Relaxed structures: Hf2RhAu3

One point defect at a time was put into Hf2RhAu3: Rh vacancy; Au vacancy (next to 1 Au, 5 Hf and 4 Rh); Rh-on-Au antisite (next to 5 Au and 5 Hf). The perfect cell has 24 atoms. Its lattice was held, and the atoms relaxed.

Hf2RhAu3 (P4mm), relaxed in PBEsol (VASP):
{"group": "P4mm", "cell": {"a": 3.476, "c": 8.604}, "sites": [["Au", "1a", 0, 0, 0.3423], ["Au", "1b", 0.5, 0.5, 0.1712], ["Au", "1b", 0.5, 0.5, 0.8408], ["Hf", "1a", 0, 0, 0.0001], ["Hf", "1b", 0.5, 0.5, 0.5185], ["Rh", "1a", 0, 0, 0.6693]]}

Hf2RhAu3 (P4mm), relaxed in LDA (our DFT code):
{"group": "P4mm", "cell": {"a": 3.455, "c": 8.541}, "sites": [["Au", "1a", 0, 0, 0.1717], ["Au", "1a", 0, 0, 0.8406], ["Au", "1b", 0.5, 0.5, 0.3419], ["Hf", "1a", 0, 0, 0.5183], ["Hf", "1b", 0.5, 0.5, 0.0002], ["Rh", "1b", 0.5, 0.5, 0.6694]]}

A neutral Rh vacancy in Hf2RhAu3 (P4mm), 24-atom cell, relaxed in r2SCAN (our DFT code):
{"group": "I4mm", "cell": {"a": 7.011, "c": 17.353}, "sites": [["Au", "2a", 0, 0, 0.3196], ["Au", "2a", 0, 0, 0.8286], ["Au", "4b", 0, 0.5, 0.3291], ["Au", "8c", 0.2406, 0.2406, 0.0811], ["Au", "8c", 0.2463, 0.2463, 0.4149], ["Hf", "2a", 0, 0, 0.503], ["Hf", "2a", 0, 0, 0.9968], ["Hf", "4b", 0, 0.5, 0.0008], ["Hf", "8c", 0.2479, 0.2479, 0.7405], ["Rh", "2a", 0, 0, 0.6639], ["Rh", "4b", 0, 0.5, 0.1661]]}

A neutral Rh vacancy in Hf2RhAu3 (P4mm), 24-atom cell, relaxed in PBEsol (VASP):
{"group": "I4mm", "cell": {"a": 6.953, "c": 17.207}, "sites": [["Au", "2a", 0, 0, 0.3209], ["Au", "2a", 0, 0, 0.8285], ["Au", "4b", 0, 0.5, 0.3291], ["Au", "8c", 0.2409, 0.2409, 0.0812], ["Au", "8c", 0.2468, 0.2468, 0.4146], ["Hf", "2a", 0, 0, 0.5026], ["Hf", "2a", 0, 0, 0.9969], ["Hf", "4b", 0, 0.5, 0.0005], ["Hf", "8c", 0.2484, 0.2484, 0.7408], ["Rh", "2a", 0, 0, 0.664], ["Rh", "4b", 0, 0.5, 0.166]]}

A neutral Rh vacancy in Hf2RhAu3 (P4mm), 24-atom cell, relaxed in LDA (our DFT code):
{"group": "I4mm", "cell": {"a": 6.91, "c": 17.081}, "sites": [["Au", "2a", 0, 0, 0.3212], ["Au", "2a", 0, 0, 0.8287], ["Au", "4b", 0, 0.5, 0.3293], ["Au", "8c", 0.2413, 0.2413, 0.0812], ["Au", "8c", 0.247, 0.247, 0.4143], ["Hf", "2a", 0, 0, 0.5024], ["Hf", "2a", 0, 0, 0.9972], ["Hf", "4b", 0, 0.5, 0.0005], ["Hf", "8c", 0.2484, 0.2484, 0.7409], ["Rh", "2a", 0, 0, 0.664], ["Rh", "4b", 0, 0.5, 0.1659]]}

A neutral Au vacancy (next to 1 Au, 5 Hf and 4 Rh) in Hf2RhAu3 (P4mm), 24-atom cell, relaxed in r2SCAN (our DFT code):
{"group": "I4mm", "cell": {"a": 7.011, "c": 17.353}, "sites": [["Au", "2a", 0, 0, 0.1742], ["Au", "2a", 0, 0, 0.6651], ["Au", "2a", 0, 0, 0.8278], ["Au", "4b", 0, 0.5, 0.1649], ["Au", "4b", 0, 0.5, 0.3296], ["Au", "8c", 0.2494, 0.2494, 0.5783], ["Hf", "2a", 0, 0, 0.4806], ["Hf", "2a", 0, 0, 0.9897], ["Hf", "4b", 0, 0.5, 0.4906], ["Hf", "8c", 0.2469, 0.2469, 0.2518], ["Rh", "8c", 0.2476, 0.2476, 0.9146]]}

A neutral Au vacancy (next to 1 Au, 5 Hf and 4 Rh) in Hf2RhAu3 (P4mm), 24-atom cell, relaxed in PBEsol (VASP):
{"group": "I4mm", "cell": {"a": 6.953, "c": 17.207}, "sites": [["Au", "2a", 0, 0, 0.1725], ["Au", "2a", 0, 0, 0.665], ["Au", "2a", 0, 0, 0.8278], ["Au", "4b", 0, 0.5, 0.1648], ["Au", "4b", 0, 0.5, 0.3298], ["Au", "8c", 0.2488, 0.2488, 0.5785], ["Hf", "2a", 0, 0, 0.4805], ["Hf", "2a", 0, 0, 0.9901], ["Hf", "4b", 0, 0.5, 0.4909], ["Hf", "8c", 0.2464, 0.2464, 0.2517], ["Rh", "8c", 0.2474, 0.2474, 0.9147]]}

A neutral Au vacancy (next to 1 Au, 5 Hf and 4 Rh) in Hf2RhAu3 (P4mm), 24-atom cell, relaxed in LDA (our DFT code):
{"group": "I4mm", "cell": {"a": 6.91, "c": 17.081}, "sites": [["Au", "2a", 0, 0, 0.1721], ["Au", "2a", 0, 0, 0.6648], ["Au", "2a", 0, 0, 0.8279], ["Au", "4b", 0, 0.5, 0.1645], ["Au", "4b", 0, 0.5, 0.3299], ["Au", "8c", 0.2487, 0.2487, 0.5786], ["Hf", "2a", 0, 0, 0.4805], ["Hf", "2a", 0, 0, 0.9902], ["Hf", "4b", 0, 0.5, 0.491], ["Hf", "8c", 0.2463, 0.2463, 0.2516], ["Rh", "8c", 0.2475, 0.2475, 0.9148]]}

A neutral Rh-on-Au antisite (next to 5 Au and 5 Hf) in Hf2RhAu3 (P4mm), 24-atom cell, relaxed in r2SCAN (our DFT code):
{"group": "I4mm", "cell": {"a": 7.011, "c": 17.353}, "sites": [["Au", "2a", 0, 0, 0.1646], ["Au", "2a", 0, 0, 0.3274], ["Au", "2a", 0, 0, 0.8332], ["Au", "4b", 0, 0.5, 0.1628], ["Au", "4b", 0, 0.5, 0.3282], ["Au", "8c", 0.2457, 0.2457, 0.5788], ["Hf", "2a", 0, 0, 0.4904], ["Hf", "2a", 0, 0, 0.9919], ["Hf", "4b", 0, 0.5, 0.4901], ["Hf", "8c", 0.243, 0.243, 0.7474], ["Rh", "2a", 0, 0, 0.6747], ["Rh", "8c", 0.2496, 0.2496, 0.4166]]}

A neutral Rh-on-Au antisite (next to 5 Au and 5 Hf) in Hf2RhAu3 (P4mm), 24-atom cell, relaxed in PBEsol (VASP):
{"group": "I4mm", "cell": {"a": 6.953, "c": 17.207}, "sites": [["Au", "2a", 0, 0, 0.1644], ["Au", "2a", 0, 0, 0.3276], ["Au", "2a", 0, 0, 0.8329], ["Au", "4b", 0, 0.5, 0.1627], ["Au", "4b", 0, 0.5, 0.3284], ["Au", "8c", 0.2459, 0.2459, 0.5789], ["Hf", "2a", 0, 0, 0.4907], ["Hf", "2a", 0, 0, 0.992], ["Hf", "4b", 0, 0.5, 0.4903], ["Hf", "8c", 0.2433, 0.2433, 0.7475], ["Rh", "2a", 0, 0, 0.6739], ["Rh", "8c", 0.2496, 0.2496, 0.4165]]}

A neutral Rh-on-Au antisite (next to 5 Au and 5 Hf) in Hf2RhAu3 (P4mm), 24-atom cell, relaxed in LDA (our DFT code):
{"group": "I4mm", "cell": {"a": 6.91, "c": 17.081}, "sites": [["Au", "2a", 0, 0, 0.1643], ["Au", "2a", 0, 0, 0.3278], ["Au", "2a", 0, 0, 0.833], ["Au", "4b", 0, 0.5, 0.1624], ["Au", "4b", 0, 0.5, 0.3284], ["Au", "8c", 0.2459, 0.2459, 0.5791], ["Hf", "2a", 0, 0, 0.4908], ["Hf", "2a", 0, 0, 0.9921], ["Hf", "4b", 0, 0.5, 0.4902], ["Hf", "8c", 0.2434, 0.2434, 0.7475], ["Rh", "2a", 0, 0, 0.6737], ["Rh", "8c", 0.2495, 0.2495, 0.4165]]}
